Fe2Pb (P63/mmc)

This crystal was built from Fe2Ge (P63/mmc) by replacing Ge by Pb.

We optimised the atoms and lattice with plane-wave PBEsol, keeping the symmetry. For comparison we relaxed it with the machine-learned potential PET-OMat-S.

Computing times, on virtual CPUs of a shared Intel Xeon (Granite Rapids) server
Method | k-points | One run
PBEsol | 11×11×8 | 2.3 min on 2 CPUs
PET-OMat-S | n/a | under 1 s on 1 CPU
One run is the wall time to compute the 6-atom cell from scratch, at fixed geometry with those k-points, plus any analysis of its bands, orbitals and charges, which differs between methods.

A machine-learned potential finds that this structure, once disturbed, distorts and gains at least 177 meV per atom. The density of states is a broadened average over interpolated bands, and can be 20% or more from the value at the Fermi level itself. Bulk Fe2Pb was computed with parallel spins. At its relaxed geometry under PBEsol, one antiparallel start ends about 60 meV per magnetic atom higher, and no other order was tried.

The crystal is hexagonal, P63/mmc (No. 194), with a = 4.451 Å, c = 5.297 Å. Its sites are Fe 2a (0, 0, 0), 2c (1/3, 2/3, 1/4); Pb 2d (2/3, 1/3, 1/4).

At 0 K, PET-OMat-S finds it unstable, with imaginary vibration at the zone centre (down to 86i cm⁻¹). In PBEsol it is unstable against its elements.

Method | Formation energy (eV/atom) | Spin moment per atom (μB) | Volume per atom (Å³) | Density of states at E_F (states/eV per atom)
PBEsol | 0.574 | 1.53 | 15.15 | 0.96
PET-OMat-S | 0.568 | n/a | 16.31 | n/a

It has no band gap in PBEsol, and the states at the Fermi level are mainly Fe d.